Crystal record: V3ZnCu (I4mm)

This crystal was derived from V3PdCu (I4mm) by replacing Pd by Zn.

Method
r2SCAN: meta-GGA DFT (our DFT code), gave the structure
PBEsol: plane-wave DFT (our DFT code), relaxed for itself

Computing times, on virtual CPUs of a shared AMD EPYC server
Method | k-points | One run
r2SCAN (our DFT code) | 12×12×12 | 68 s on 1 CPU
PBEsol (our DFT code) | 12×12×12 | 48 s on 1 CPU
MS-B86bl (VASP) | 12×12×12 | not given
r2SCAN+SOC (our DFT code) | 12×12×12 | 98 s on 4 CPUs
HSE06 (our DFT code) | 10×10×10 | 61 s on 8 CPUs
One run is the wall time to compute the 5-atom cell from scratch, at fixed geometry with those k-points, plus any analysis of its bands, orbitals and charges, which differs between methods.

The plasma energy is the unscreened one, from the bands' slopes on the Fermi surface, which was sampled on a fine grid of its own, and not on the k-mesh. It is not the plasmon's energy, which is shifted by transitions between bands. Among metals that have been measured, Drude fits to optical data mostly come within 10% of such values for simple and noble metals. They are up to about 40% lower for transition metals and their compounds, and lower still for strongly correlated ones. The mean over directions is a root mean square. The resistivity is only the part that phonons cause in a perfect, ordered crystal, by the Boltzmann equation with harmonic phonons and no thermal expansion. In tests, half of 74 compounds measured 1.1 to 2 times r2SCAN's value, or 1.2 to 2.1 times PBEsol's, in part from their defects. A quarter measured more, carbides often several times as much, and a few about a third less than was computed. With a mean free path under about 3 nm a real metal's resistivity begins to saturate. That is left out, and may be why PBEsol puts titanium's and vanadium's about 25% high. Vanadium's is 60% high in r2SCAN, which makes its coupling too strong. The mean over directions is the inverse of the mean conductivity, and is near a polycrystal's value.

Structure
The crystal is tetragonal (I4mm). Its primitive cell in POSCAR format:
V3ZnCu
1.0
0 -3.0211 0
-3.0211 0 0
1.5106 -1.5106 -7.1195
V Cu Zn
3 1 1
Direct
0.0001 0.9999 0.9998
0.1888 0.8112 0.6223
0.5955 0.4045 0.8089
0.3936 0.6064 0.2127
0.7996 0.2004 0.4008

Properties
Property | r2SCAN | PBEsol
Formation energy (eV/atom) | −0.008 | 0.001
Volume per atom (Å³) | 13.00 | 12.77
Resistivity from phonons at 300 K (mean over directions), in μΩ cm | 49.6 | 47.4
Drude plasma energy (mean over directions), in eV | 3.48 | 3.64

It has no band gap in r2SCAN, and the states at the Fermi level are mainly V d. It has none in HSE06 either.

Stability
At 0 K, r2SCAN finds no imaginary vibration in a supercell of 320 atoms.